Relaxed structures: SrPtAs

In SrPtAs, every Pt atom was replaced by Rh, Pd or Ir. Each began in the structure of SrPtAs, and the atoms and the lattice relaxed within its symmetry.

SrPtAs (P63/mmc), relaxed in PBEsol (our DFT code):
{"group": "P6_3/mmc", "cell": {"a": 4.237, "c": 8.933}, "sites": [["As", "2d", "1/3", "2/3", 0.75], ["Pt", "2c", "1/3", "2/3", 0.25], ["Sr", "2a", 0, 0, 0]]}

SrPtAs (P63/mmc), relaxed in GAM (VASP):
{"group": "P6_3/mmc", "cell": {"a": 4.341, "c": 9.198}, "sites": [["As", "2d", "1/3", "2/3", 0.75], ["Pt", "2c", "1/3", "2/3", 0.25], ["Sr", "2a", 0, 0, 0]]}

SrPtAs (P63/mmc), relaxed in rSCAN (GPAW):
{"group": "P6_3/mmc", "cell": {"a": 4.27, "c": 9.041}, "sites": [["As", "2d", "1/3", "2/3", 0.75], ["Pt", "2c", "1/3", "2/3", 0.25], ["Sr", "2a", 0, 0, 0]]}

SrPtAs (P63/mmc), relaxed in HSE06 (our DFT code):
{"group": "P6_3/mmc", "cell": {"a": 4.251, "c": 9.079}, "sites": [["As", "2d", "1/3", "2/3", 0.75], ["Pt", "2c", "1/3", "2/3", 0.25], ["Sr", "2a", 0, 0, 0]]}

SrPtAs (P63/mmc), relaxed in HSE12s (our DFT code):
{"group": "P6_3/mmc", "cell": {"a": 4.247, "c": 9.06}, "sites": [["As", "2d", "1/3", "2/3", 0.75], ["Pt", "2c", "1/3", "2/3", 0.25], ["Sr", "2a", 0, 0, 0]]}

SrRhAs (P63/mmc), relaxed in GAM (VASP):
{"group": "P6_3/mmc", "cell": {"a": 4.258, "c": 9.265}, "sites": [["As", "2d", "1/3", "2/3", 0.75], ["Rh", "2c", "1/3", "2/3", 0.25], ["Sr", "2a", 0, 0, 0]]}

SrRhAs (P63/mmc), relaxed in LDA (Quantum ESPRESSO):
{"group": "P6_3/mmc", "cell": {"a": 4.135, "c": 8.873}, "sites": [["As", "2d", "1/3", "2/3", 0.75], ["Rh", "2c", "1/3", "2/3", 0.25], ["Sr", "2a", 0, 0, 0]]}

SrRhAs (P63/mmc), relaxed in rSCAN (GPAW):
{"group": "P6_3/mmc", "cell": {"a": 4.194, "c": 9.154}, "sites": [["As", "2d", "1/3", "2/3", 0.75], ["Rh", "2c", "1/3", "2/3", 0.25], ["Sr", "2a", 0, 0, 0]]}

SrRhAs (P63/mmc), relaxed in HSE06 (our DFT code):
{"group": "P6_3/mmc", "cell": {"a": 4.152, "c": 9.288}, "sites": [["As", "2d", "1/3", "2/3", 0.75], ["Rh", "2c", "1/3", "2/3", 0.25], ["Sr", "2a", 0, 0, 0]]}

SrRhAs (P63/mmc), relaxed in HSE12s (our DFT code):
{"group": "P6_3/mmc", "cell": {"a": 4.143, "c": 9.287}, "sites": [["As", "2d", "1/3", "2/3", 0.75], ["Rh", "2c", "1/3", "2/3", 0.25], ["Sr", "2a", 0, 0, 0]]}

SrPdAs (P63/mmc), relaxed in GAM (VASP):
{"group": "P6_3/mmc", "cell": {"a": 4.39, "c": 9.084}, "sites": [["As", "2d", "1/3", "2/3", 0.75], ["Pd", "2c", "1/3", "2/3", 0.25], ["Sr", "2a", 0, 0, 0]]}

SrPdAs (P63/mmc), relaxed in LDA (Quantum ESPRESSO):
{"group": "P6_3/mmc", "cell": {"a": 4.223, "c": 8.688}, "sites": [["As", "2d", "1/3", "2/3", 0.75], ["Pd", "2c", "1/3", "2/3", 0.25], ["Sr", "2a", 0, 0, 0]]}

SrPdAs (P63/mmc), relaxed in rSCAN (GPAW):
{"group": "P6_3/mmc", "cell": {"a": 4.287, "c": 8.97}, "sites": [["As", "2d", "1/3", "2/3", 0.75], ["Pd", "2c", "1/3", "2/3", 0.25], ["Sr", "2a", 0, 0, 0]]}

SrPdAs (P63/mmc), relaxed in HSE12s (our DFT code):
{"group": "P6_3/mmc", "cell": {"a": 4.28, "c": 8.956}, "sites": [["As", "2d", "1/3", "2/3", 0.75], ["Pd", "2c", "1/3", "2/3", 0.25], ["Sr", "2a", 0, 0, 0]]}

SrIrAs (P63/mmc), relaxed in PBEsol (our DFT code):
{"group": "P6_3/mmc", "cell": {"a": 4.152, "c": 9.114}, "sites": [["As", "2d", "1/3", "2/3", 0.75], ["Ir", "2c", "1/3", "2/3", 0.25], ["Sr", "2a", 0, 0, 0]]}

SrIrAs (P63/mmc), relaxed in GAM (VASP):
{"group": "P6_3/mmc", "cell": {"a": 4.218, "c": 9.425}, "sites": [["As", "2d", "1/3", "2/3", 0.75], ["Ir", "2c", "1/3", "2/3", 0.25], ["Sr", "2a", 0, 0, 0]]}

SrIrAs (P63/mmc), relaxed in LDA (Quantum ESPRESSO):
{"group": "P6_3/mmc", "cell": {"a": 4.137, "c": 8.949}, "sites": [["As", "2d", "1/3", "2/3", 0.75], ["Ir", "2c", "1/3", "2/3", 0.25], ["Sr", "2a", 0, 0, 0]]}

SrIrAs (P63/mmc), relaxed in rSCAN (GPAW):
{"group": "P6_3/mmc", "cell": {"a": 4.171, "c": 9.275}, "sites": [["As", "2d", "1/3", "2/3", 0.75], ["Ir", "2c", "1/3", "2/3", 0.25], ["Sr", "2a", 0, 0, 0]]}

SrIrAs (P63/mmc), relaxed in HSE06 (our DFT code):
{"group": "P6_3/mmc", "cell": {"a": 4.148, "c": 9.346}, "sites": [["As", "2d", "1/3", "2/3", 0.75], ["Ir", "2c", "1/3", "2/3", 0.25], ["Sr", "2a", 0, 0, 0]]}

SrIrAs (P63/mmc), relaxed in HSE12s (our DFT code):
{"group": "P6_3/mmc", "cell": {"a": 4.138, "c": 9.358}, "sites": [["As", "2d", "1/3", "2/3", 0.75], ["Ir", "2c", "1/3", "2/3", 0.25], ["Sr", "2a", 0, 0, 0]]}
